Relaxed structures: Ag

In pure Ag, one Ag atom in 36 was replaced by Li, Cu or Pd. All runs used one cell of 36 atoms, in which the atoms and the lattice relaxed.

Ag (P63/mmc), relaxed in r2SCAN+SOC:
{"group": "P6_3/mmc", "cell": {"a": 2.901, "c": 4.758}, "sites": [["Ag", "2d", "1/3", "2/3", 0.75]]}

Li substituting for Ag in Ag (P63/mmc), 1 in 36, relaxed in r2SCAN:
{"group": "P-6m2", "cell": {"a": 8.689, "c": 9.517}, "sites": [["Ag", "1b", 0, 0, 0.5], ["Ag", "1c", "1/3", "2/3", 0], ["Ag", "1d", "1/3", "2/3", 0.5], ["Ag", "1e", "2/3", "1/3", 0], ["Ag", "1f", "2/3", "1/3", 0.5], ["Ag", "6l", 0.0001, 0.3312, 0], ["Ag", "6m", 0.0001, 0.3337, 0.5], ["Ag", "6n", 0.1104, 0.2209, 0.2483], ["Ag", "6n", 0.1111, 0.5555, 0.2496], ["Ag", "6n", 0.4437, 0.2218, 0.2494], ["Li", "1a", 0, 0, 0]]}

Li substituting for Ag in Ag (P63/mmc), 1 in 36, relaxed in PBEsol:
{"group": "P-6m2", "cell": {"a": 8.586, "c": 9.393}, "sites": [["Ag", "1b", 0, 0, 0.5], ["Ag", "1c", "1/3", "2/3", 0], ["Ag", "1d", "1/3", "2/3", 0.5], ["Ag", "1e", "2/3", "1/3", 0], ["Ag", "1f", "2/3", "1/3", 0.5], ["Ag", "6l", 0.0001, 0.3314, 0], ["Ag", "6m", 0, 0.3337, 0.5], ["Ag", "6n", 0.1106, 0.2212, 0.2485], ["Ag", "6n", 0.111, 0.5555, 0.2495], ["Ag", "6n", 0.4437, 0.2218, 0.2496], ["Li", "1a", 0, 0, 0]]}

Li substituting for Ag in Ag (P63/mmc), 1 in 36, relaxed in r2SCAN+SOC:
{"group": "P-6m2", "cell": {"a": 8.691, "c": 9.502}, "sites": [["Ag", "1b", 0, 0, 0.5], ["Ag", "1c", "1/3", "2/3", 0], ["Ag", "1d", "1/3", "2/3", 0.5], ["Ag", "1e", "2/3", "1/3", 0], ["Ag", "1f", "2/3", "1/3", 0.5], ["Ag", "6l", 0.0001, 0.3312, 0], ["Ag", "6m", 0.0001, 0.3337, 0.5], ["Ag", "6n", 0.1105, 0.2209, 0.2484], ["Ag", "6n", 0.1109, 0.5555, 0.2495], ["Ag", "6n", 0.4436, 0.2218, 0.2494], ["Li", "1a", 0, 0, 0]]}

Li substituting for Ag in Ag (P63/mmc), 1 in 36, relaxed in HSE06:
{"group": "P-6m2", "cell": {"a": 8.764, "c": 9.605}, "sites": [["Ag", "1b", 0, 0, 0.5], ["Ag", "1c", "1/3", "2/3", 0], ["Ag", "1d", "1/3", "2/3", 0.5], ["Ag", "1e", "2/3", "1/3", 0], ["Ag", "1f", "2/3", "1/3", 0.5], ["Ag", "6l", 0.0001, 0.3314, 0], ["Ag", "6m", 0.3338, 0, 0.5], ["Ag", "6n", 0.1105, 0.2211, 0.2487], ["Ag", "6n", 0.1111, 0.5556, 0.2495], ["Ag", "6n", 0.4437, 0.2218, 0.2495], ["Li", "1a", 0, 0, 0]]}

Li substituting for Ag in Ag (P63/mmc), 1 in 36, relaxed in HSE03:
{"group": "P-6m2", "cell": {"a": 8.771, "c": 9.61}, "sites": [["Ag", "1b", 0, 0, 0.5], ["Ag", "1c", "1/3", "2/3", 0], ["Ag", "1d", "1/3", "2/3", 0.5], ["Ag", "1e", "2/3", "1/3", 0], ["Ag", "1f", "2/3", "1/3", 0.5], ["Ag", "6l", 0.0001, 0.3313, 0], ["Ag", "6m", 0.3338, 0, 0.5], ["Ag", "6n", 0.1105, 0.2211, 0.2487], ["Ag", "6n", 0.1111, 0.5556, 0.2495], ["Ag", "6n", 0.4437, 0.2218, 0.2495], ["Li", "1a", 0, 0, 0]]}

Cu substituting for Ag in Ag (P63/mmc), 1 in 36, relaxed in r2SCAN:
{"group": "P-6m2", "cell": {"a": 8.677, "c": 9.505}, "sites": [["Ag", "1b", 0, 0, 0.5], ["Ag", "1c", "1/3", "2/3", 0], ["Ag", "1d", "1/3", "2/3", 0.5], ["Ag", "1e", "2/3", "1/3", 0], ["Ag", "1f", "2/3", "1/3", 0.5], ["Ag", "6l", 0.3295, 0.0006, 0], ["Ag", "6m", 0.0008, 0.3331, 0.5], ["Ag", "6n", 0.1096, 0.2191, 0.2457], ["Ag", "6n", 0.1109, 0.5555, 0.2492], ["Ag", "6n", 0.4446, 0.2223, 0.2504], ["Cu", "1a", 0, 0, 0]]}

Cu substituting for Ag in Ag (P63/mmc), 1 in 36, relaxed in PBEsol:
{"group": "P-6m2", "cell": {"a": 8.573, "c": 9.379}, "sites": [["Ag", "1b", 0, 0, 0.5], ["Ag", "1c", "1/3", "2/3", 0], ["Ag", "1d", "1/3", "2/3", 0.5], ["Ag", "1e", "2/3", "1/3", 0], ["Ag", "1f", "2/3", "1/3", 0.5], ["Ag", "6l", 0.3298, 0.0005, 0], ["Ag", "6m", 0.0007, 0.3331, 0.5], ["Ag", "6n", 0.1097, 0.2194, 0.2461], ["Ag", "6n", 0.1109, 0.5555, 0.2492], ["Ag", "6n", 0.4445, 0.2223, 0.2504], ["Cu", "1a", 0, 0, 0]]}

Cu substituting for Ag in Ag (P63/mmc), 1 in 36, relaxed in r2SCAN+SOC:
{"group": "P-6m2", "cell": {"a": 8.679, "c": 9.486}, "sites": [["Ag", "1b", 0, 0, 0.5], ["Ag", "1c", "1/3", "2/3", 0], ["Ag", "1d", "1/3", "2/3", 0.5], ["Ag", "1e", "2/3", "1/3", 0], ["Ag", "1f", "2/3", "1/3", 0.5], ["Ag", "6l", 0.3295, 0.0006, 0], ["Ag", "6m", 0.0008, 0.333, 0.5], ["Ag", "6n", 0.1095, 0.2191, 0.2458], ["Ag", "6n", 0.1109, 0.5555, 0.2492], ["Ag", "6n", 0.4446, 0.2223, 0.2504], ["Cu", "1a", 0, 0, 0]]}

Cu substituting for Ag in Ag (P63/mmc), 1 in 36, relaxed in HSE06:
{"group": "P-6m2", "cell": {"a": 8.749, "c": 9.596}, "sites": [["Ag", "1b", 0, 0, 0.5], ["Ag", "1c", "1/3", "2/3", 0], ["Ag", "1d", "1/3", "2/3", 0.5], ["Ag", "1e", "2/3", "1/3", 0], ["Ag", "1f", "2/3", "1/3", 0.5], ["Ag", "6l", 0.3298, 0.0005, 0], ["Ag", "6m", 0.0007, 0.3331, 0.5], ["Ag", "6n", 0.1098, 0.2195, 0.2462], ["Ag", "6n", 0.1109, 0.5555, 0.2492], ["Ag", "6n", 0.4445, 0.2222, 0.2503], ["Cu", "1a", 0, 0, 0]]}

Cu substituting for Ag in Ag (P63/mmc), 1 in 36, relaxed in HSE03:
{"group": "P-6m2", "cell": {"a": 8.756, "c": 9.599}, "sites": [["Ag", "1b", 0, 0, 0.5], ["Ag", "1c", "1/3", "2/3", 0], ["Ag", "1d", "1/3", "2/3", 0.5], ["Ag", "1e", "2/3", "1/3", 0], ["Ag", "1f", "2/3", "1/3", 0.5], ["Ag", "6l", 0.3298, 0.0005, 0], ["Ag", "6m", 0.0007, 0.3331, 0.5], ["Ag", "6n", 0.1097, 0.2195, 0.2462], ["Ag", "6n", 0.1109, 0.5555, 0.2492], ["Ag", "6n", 0.4445, 0.2222, 0.2503], ["Cu", "1a", 0, 0, 0]]}

Pd substituting for Ag in Ag (P63/mmc), 1 in 36, relaxed in r2SCAN:
{"group": "P-6m2", "cell": {"a": 8.694, "c": 9.502}, "sites": [["Ag", "1b", 0, 0, 0.5], ["Ag", "1c", "1/3", "2/3", 0], ["Ag", "1d", "1/3", "2/3", 0.5], ["Ag", "1e", "2/3", "1/3", 0], ["Ag", "1f", "2/3", "1/3", 0.5], ["Ag", "6l", 0.3317, 0.0003, 0], ["Ag", "6m", 0.0004, 0.3332, 0.5], ["Ag", "6n", 0.1104, 0.2208, 0.2486], ["Ag", "6n", 0.1111, 0.5555, 0.25], ["Ag", "6n", 0.4448, 0.2224, 0.2504], ["Pd", "1a", 0, 0, 0]]}

Pd substituting for Ag in Ag (P63/mmc), 1 in 36, relaxed in PBEsol:
{"group": "P-6m2", "cell": {"a": 8.595, "c": 9.366}, "sites": [["Ag", "1b", 0, 0, 0.5], ["Ag", "1c", "1/3", "2/3", 0], ["Ag", "1d", "1/3", "2/3", 0.5], ["Ag", "1e", "2/3", "1/3", 0], ["Ag", "1f", "2/3", "1/3", 0.5], ["Ag", "6l", 0.3318, 0.0001, 0], ["Ag", "6m", 0.0003, 0.3332, 0.5], ["Ag", "6n", 0.1104, 0.2208, 0.2489], ["Ag", "6n", 0.111, 0.5555, 0.2499], ["Ag", "6n", 0.4447, 0.2224, 0.2502], ["Pd", "1a", 0, 0, 0]]}

Pd substituting for Ag in Ag (P63/mmc), 1 in 36, relaxed in r2SCAN+SOC:
{"group": "P-6m2", "cell": {"a": 8.697, "c": 9.481}, "sites": [["Ag", "1b", 0, 0, 0.5], ["Ag", "1c", "1/3", "2/3", 0], ["Ag", "1d", "1/3", "2/3", 0.5], ["Ag", "1e", "2/3", "1/3", 0], ["Ag", "1f", "2/3", "1/3", 0.5], ["Ag", "6l", 0.3317, 0.0002, 0], ["Ag", "6m", 0.0004, 0.3332, 0.5], ["Ag", "6n", 0.1104, 0.2208, 0.2486], ["Ag", "6n", 0.1111, 0.5555, 0.25], ["Ag", "6n", 0.4448, 0.2224, 0.2504], ["Pd", "1a", 0, 0, 0]]}

Pd substituting for Ag in Ag (P63/mmc), 1 in 36, relaxed in HSE06:
{"group": "P-6m2", "cell": {"a": 8.77, "c": 9.576}, "sites": [["Ag", "1b", 0, 0, 0.5], ["Ag", "1c", "1/3", "2/3", 0], ["Ag", "1d", "1/3", "2/3", 0.5], ["Ag", "1e", "2/3", "1/3", 0], ["Ag", "1f", "2/3", "1/3", 0.5], ["Ag", "6l", 0.3314, 0.0003, 0], ["Ag", "6m", 0.0004, 0.3332, 0.5], ["Ag", "6n", 0.1103, 0.2206, 0.2484], ["Ag", "6n", 0.111, 0.5555, 0.2501], ["Ag", "6n", 0.4448, 0.2224, 0.2505], ["Pd", "1a", 0, 0, 0]]}

Pd substituting for Ag in Ag (P63/mmc), 1 in 36, relaxed in HSE03:
{"group": "P-6m2", "cell": {"a": 8.774, "c": 9.587}, "sites": [["Ag", "1b", 0, 0, 0.5], ["Ag", "1c", "1/3", "2/3", 0], ["Ag", "1d", "1/3", "2/3", 0.5], ["Ag", "1e", "2/3", "1/3", 0], ["Ag", "1f", "2/3", "1/3", 0.5], ["Ag", "6l", 0.3314, 0.0003, 0], ["Ag", "6m", 0.0004, 0.3332, 0.5], ["Ag", "6n", 0.1103, 0.2206, 0.2483], ["Ag", "6n", 0.111, 0.5555, 0.25], ["Ag", "6n", 0.4448, 0.2224, 0.2505], ["Pd", "1a", 0, 0, 0]]}
